Relaxed structures: Cd2HgZnTe4

In Cd2HgZnTe4, every Cd atom was replaced by Be, Mg or Pb. Each began in the structure of Cd2HgZnTe4, and the atoms and the lattice relaxed within its symmetry.

Cd2HgZnTe4 (Pmm2), relaxed in N12 (VASP):
{"group": "Pmm2", "cell": {"a": 4.54, "b": 9.081, "c": 6.422}, "sites": [["Cd", "2g", 0, 0.2601, 0.9998], ["Hg", "1c", 0.5, 0, 0.5007], ["Te", "1a", 0, 0, 0.7621], ["Te", "1b", 0, 0.5, 0.7215], ["Te", "2h", 0.5, 0.2626, 0.2592], ["Zn", "1d", 0.5, 0.5, 0.4979]]}

Cd2HgZnTe4 (Pmm2), relaxed in r2SCAN+rVV10 (our DFT code):
{"group": "Pmm2", "cell": {"a": 4.525, "b": 9.061, "c": 6.416}, "sites": [["Cd", "2g", 0, 0.2597, 0.9997], ["Hg", "1c", 0.5, 0, 0.4987], ["Te", "1a", 0, 0, 0.7609], ["Te", "1b", 0, 0.5, 0.7214], ["Te", "2h", 0.5, 0.2628, 0.2601], ["Zn", "1d", 0.5, 0.5, 0.4995]]}

Cd2HgZnTe4 (Pmm2), relaxed in B1WC (VASP):
{"group": "Pmm2", "cell": {"a": 4.495, "b": 8.994, "c": 6.393}, "sites": [["Cd", "2g", 0, 0.2592, 0.9998], ["Hg", "1c", 0.5, 0, 0.4992], ["Te", "1a", 0, 0, 0.7595], ["Te", "1b", 0, 0.5, 0.7226], ["Te", "2h", 0.5, 0.262, 0.2598], ["Zn", "1d", 0.5, 0.5, 0.4995]]}

Be2HgZnTe4 (Pmm2), relaxed in PBEsol (our DFT code):
{"group": "Pmm2", "cell": {"a": 4.175, "b": 8.366, "c": 6.015}, "sites": [["Be", "2g", 0, 0.2567, 0.9999], ["Hg", "1c", 0.5, 0, 0.4969], ["Te", "1a", 0, 0, 0.8016], ["Te", "1b", 0, 0.5, 0.7636], ["Te", "2h", 0.5, 0.2633, 0.2184], ["Zn", "1d", 0.5, 0.5, 0.5012]]}

Be2HgZnTe4 (Pmm2), relaxed in r2SCAN (our DFT code):
{"group": "Pmm2", "cell": {"a": 4.209, "b": 8.441, "c": 6.077}, "sites": [["Be", "2g", 0, 0.2566, 0.9999], ["Hg", "1c", 0.5, 0, 0.4968], ["Te", "1a", 0, 0, 0.8012], ["Te", "1b", 0, 0.5, 0.7626], ["Te", "2h", 0.5, 0.2633, 0.2194], ["Zn", "1d", 0.5, 0.5, 0.5008]]}

Be2HgZnTe4 (Pmm2), relaxed in N12 (VASP):
{"group": "Pmm2", "cell": {"a": 4.184, "b": 8.38, "c": 6.05}, "sites": [["Be", "2g", 0, 0.2567, 0.9999], ["Hg", "1c", 0.5, 0, 0.4969], ["Te", "1a", 0, 0, 0.8026], ["Te", "1b", 0, 0.5, 0.764], ["Te", "2h", 0.5, 0.2639, 0.2176], ["Zn", "1d", 0.5, 0.5, 0.5014]]}

Be2HgZnTe4 (Pmm2), relaxed in r2SCAN+rVV10 (our DFT code):
{"group": "Pmm2", "cell": {"a": 4.188, "b": 8.4, "c": 6.046}, "sites": [["Be", "2g", 0, 0.2567, 0.9999], ["Hg", "1c", 0.5, 0, 0.4966], ["Te", "1a", 0, 0, 0.8013], ["Te", "1b", 0, 0.5, 0.7624], ["Te", "2h", 0.5, 0.2634, 0.2194], ["Zn", "1d", 0.5, 0.5, 0.501]]}

Be2HgZnTe4 (Pmm2), relaxed in B1WC (VASP):
{"group": "Pmm2", "cell": {"a": 4.161, "b": 8.345, "c": 6.018}, "sites": [["Be", "2g", 0, 0.2565, 0.9998], ["Hg", "1c", 0.5, 0, 0.4967], ["Te", "1a", 0, 0, 0.8003], ["Te", "1b", 0, 0.5, 0.7638], ["Te", "2h", 0.5, 0.263, 0.2191], ["Zn", "1d", 0.5, 0.5, 0.5012]]}

Mg2HgZnTe4 (Pmm2), relaxed in N12 (VASP):
{"group": "Pmm2", "cell": {"a": 4.506, "b": 9.02, "c": 6.358}, "sites": [["Hg", "1c", 0.5, 0, 0.4991], ["Mg", "2g", 0, 0.259, 0.9997], ["Te", "1a", 0, 0, 0.7679], ["Te", "1b", 0, 0.5, 0.7281], ["Te", "2h", 0.5, 0.2632, 0.2531], ["Zn", "1d", 0.5, 0.5, 0.4991]]}

Mg2HgZnTe4 (Pmm2), relaxed in r2SCAN+rVV10 (our DFT code):
{"group": "Pmm2", "cell": {"a": 4.502, "b": 9.023, "c": 6.365}, "sites": [["Hg", "1c", 0.5, 0, 0.497], ["Mg", "2g", 0, 0.2584, 0.9996], ["Te", "1a", 0, 0, 0.7657], ["Te", "1b", 0, 0.5, 0.7278], ["Te", "2h", 0.5, 0.2633, 0.2548], ["Zn", "1d", 0.5, 0.5, 0.5006]]}

Mg2HgZnTe4 (Pmm2), relaxed in B1WC (VASP):
{"group": "Pmm2", "cell": {"a": 4.477, "b": 8.964, "c": 6.359}, "sites": [["Hg", "1c", 0.5, 0, 0.4977], ["Mg", "2g", 0, 0.2582, 0.9997], ["Te", "1a", 0, 0, 0.763], ["Te", "1b", 0, 0.5, 0.7272], ["Te", "2h", 0.5, 0.2625, 0.256], ["Zn", "1d", 0.5, 0.5, 0.5006]]}

Pb2HgZnTe4 (Pmm2), unstable to distortion according to a learned potential, relaxed in PBEsol (our DFT code):
{"group": "Pmm2", "cell": {"a": 4.611, "b": 9.142, "c": 7.188}, "sites": [["Hg", "1c", 0.5, 0, 0.5135], ["Pb", "2g", 0, 0.2683, 0.0009], ["Te", "1a", 0, 0, 0.7435], ["Te", "1b", 0, 0.5, 0.6744], ["Te", "2h", 0.5, 0.2552, 0.2897], ["Zn", "1d", 0.5, 0.5, 0.4872]]}

Pb2HgZnTe4 (Pmm2), unstable to distortion according to a learned potential, relaxed in r2SCAN (our DFT code):
{"group": "Pmm2", "cell": {"a": 4.655, "b": 9.262, "c": 7.248}, "sites": [["Hg", "1c", 0.5, 0, 0.5124], ["Pb", "2g", 0, 0.2675, 0.0005], ["Te", "1a", 0, 0, 0.7448], ["Te", "1b", 0, 0.5, 0.6746], ["Te", "2h", 0.5, 0.2551, 0.2899], ["Zn", "1d", 0.5, 0.5, 0.4873]]}

Pb2HgZnTe4 (Pmm2), unstable to distortion according to a learned potential, relaxed in N12 (VASP):
{"group": "Pmm2", "cell": {"a": 4.675, "b": 9.361, "c": 7.106}, "sites": [["Hg", "1c", 0.5, 0, 0.5013], ["Pb", "2g", 0, 0.2613, 0.9998], ["Te", "1a", 0, 0, 0.7311], ["Te", "1b", 0, 0.5, 0.6891], ["Te", "2h", 0.5, 0.2624, 0.2909], ["Zn", "1d", 0.5, 0.5, 0.4973]]}

Pb2HgZnTe4 (Pmm2), unstable to distortion according to a learned potential, relaxed in r2SCAN+rVV10 (our DFT code) (doubtful: it relaxed to a cell whose proportions differ from the given one's by over 8%):
{"group": "Pmm2", "cell": {"a": 4.588, "b": 8.822, "c": 7.306}, "sites": [["Hg", "1c", 0.5, 0, 0.5444], ["Pb", "2g", 0, 0.2899, 0.0078], ["Te", "1a", 0, 0, 0.7786], ["Te", "1b", 0, 0.5, 0.6414], ["Te", "2h", 0.5, 0.2382, 0.2804], ["Zn", "1d", 0.5, 0.5, 0.4592]]}

Pb2HgZnTe4 (Pmm2), unstable to distortion according to a learned potential, relaxed in B1WC (VASP):
{"group": "Pmm2", "cell": {"a": 4.593, "b": 9.188, "c": 7.163}, "sites": [["Hg", "1c", 0.5, 0, 0.5041], ["Pb", "2g", 0, 0.2628, 0.9997], ["Te", "1a", 0, 0, 0.7334], ["Te", "1b", 0, 0.5, 0.6852], ["Te", "2h", 0.5, 0.259, 0.2914], ["Zn", "1d", 0.5, 0.5, 0.4949]]}

Pb2HgZnTe4 (Pmm2), unstable to distortion according to a learned potential, relaxed in LDA (CP2K) (doubtful: it relaxed to a cell whose proportions differ from the given one's by over 8%):
{"group": "Pmm2", "cell": {"a": 4.516, "b": 8.607, "c": 7.213}, "sites": [["Hg", "1c", 0.5, 0, 0.5512], ["Pb", "2g", 0, 0.2962, 0.0094], ["Te", "1a", 0, 0, 0.7881], ["Te", "1b", 0, 0.5, 0.6375], ["Te", "2h", 0.5, 0.2356, 0.2759], ["Zn", "1d", 0.5, 0.5, 0.4525]]}

Mg2HgZnTe4 (Pmm2), held on the lattice of Cd2HgZnTe4, relaxed in HSE06 (our DFT code):
{"group": "Pmm2", "cell": {"a": 4.565, "b": 9.127, "c": 6.463}, "sites": [["Hg", "1c", 0.5, 0, 0.4992], ["Mg", "2g", 0, 0.2577, 0.9999], ["Te", "1a", 0, 0, 0.7633], ["Te", "1b", 0, 0.5, 0.7297], ["Te", "2h", 0.5, 0.2615, 0.2543], ["Zn", "1d", 0.5, 0.5, 0.4994]]}

Mg2HgZnTe4 (Pmm2), held on the lattice of Cd2HgZnTe4, relaxed in PBEsol (our DFT code):
{"group": "Pmm2", "cell": {"a": 4.516, "b": 9.029, "c": 6.387}, "sites": [["Hg", "1c", 0.5, 0, 0.4988], ["Mg", "2g", 0, 0.2587, 0.9998], ["Te", "1a", 0, 0, 0.7633], ["Te", "1b", 0, 0.5, 0.7256], ["Te", "2h", 0.5, 0.2627, 0.2564], ["Zn", "1d", 0.5, 0.5, 0.4998]]}

Mg2HgZnTe4 (Pmm2), held on the lattice of Cd2HgZnTe4, relaxed in r2SCAN (our DFT code):
{"group": "Pmm2", "cell": {"a": 4.555, "b": 9.118, "c": 6.456}, "sites": [["Hg", "1c", 0.5, 0, 0.4984], ["Mg", "2g", 0, 0.2584, 0.9997], ["Te", "1a", 0, 0, 0.7654], ["Te", "1b", 0, 0.5, 0.7279], ["Te", "2h", 0.5, 0.2631, 0.2546], ["Zn", "1d", 0.5, 0.5, 0.4995]]}

Mg2HgZnTe4 (Pmm2), held on the lattice of Cd2HgZnTe4, relaxed in N12 (VASP):
{"group": "Pmm2", "cell": {"a": 4.54, "b": 9.082, "c": 6.421}, "sites": [["Hg", "1c", 0.5, 0, 0.5], ["Mg", "2g", 0, 0.2589, 0.9998], ["Te", "1a", 0, 0, 0.7673], ["Te", "1b", 0, 0.5, 0.7281], ["Te", "2h", 0.5, 0.263, 0.2534], ["Zn", "1d", 0.5, 0.5, 0.4983]]}

Mg2HgZnTe4 (Pmm2), held on the lattice of Cd2HgZnTe4, relaxed in r2SCAN+rVV10 (our DFT code):
{"group": "Pmm2", "cell": {"a": 4.526, "b": 9.061, "c": 6.417}, "sites": [["Hg", "1c", 0.5, 0, 0.4976], ["Mg", "2g", 0, 0.2584, 0.9997], ["Te", "1a", 0, 0, 0.7651], ["Te", "1b", 0, 0.5, 0.7277], ["Te", "2h", 0.5, 0.2632, 0.255], ["Zn", "1d", 0.5, 0.5, 0.5002]]}

Mg2HgZnTe4 (Pmm2), held on the lattice of Cd2HgZnTe4, relaxed in B1WC (VASP):
{"group": "Pmm2", "cell": {"a": 4.496, "b": 8.995, "c": 6.393}, "sites": [["Hg", "1c", 0.5, 0, 0.4982], ["Mg", "2g", 0, 0.2582, 0.9998], ["Te", "1a", 0, 0, 0.7625], ["Te", "1b", 0, 0.5, 0.727], ["Te", "2h", 0.5, 0.2624, 0.2562], ["Zn", "1d", 0.5, 0.5, 0.5003]]}
